Fe2Co2Mn (I4mm)

Fe2Co2Mn was derived from Fe2Co2Ni (I4mm; itself made from Fe by substitution) by replacing Ni by Mn.

LDA: plane-wave DFT (VASP), gave the structure

Computing times, on virtual CPUs of a shared server
Method | k-points | One run
LDA (VASP) | 14×14×14 | 2.5 min on 2 CPUs
rSCAN (VASP) | 14×14×14 | 10 min on 2 CPUs
One run is the wall time to compute the 5-atom cell from scratch, at fixed geometry with those k-points, plus any analysis of its bands, orbitals and charges, which differs between methods.

The density of states is a broadened average over interpolated bands, and can be 20% or more from the value at the Fermi level itself. The properties listed below are for a state with no moment on Co, Fe or Mn. The formation energy's elemental references include antiferromagnetic fcc Mn.

data_Fe2Co2Mn
_symmetry_space_group_name_H-M 'I4mm'
_symmetry_Int_Tables_number 107
_cell_length_a 2.386
_cell_length_b 2.386
_cell_length_c 17.019
_cell_angle_alpha 90
_cell_angle_beta 90
_cell_angle_gamma 90
loop_
_atom_site_label
_atom_site_fract_x
_atom_site_fract_y
_atom_site_fract_z
Fe1 0 0 0.9993
Fe2 0 0 0.1991
Co1 0 0 0.6013
Co2 0 0 0.7991
Mn1 0 0 0.4011

Formation energy (eV/atom): LDA gives −0.046
Volume per atom (Å³): LDA gives 9.69
Density of states at E_F (states/eV per atom): LDA gives 1.52

It has no band gap in LDA, and the states at the Fermi level are mainly Fe d and Co d. The machine-learned potential MACE-MPA-0 has no result, as it relaxes the crystal to another structure.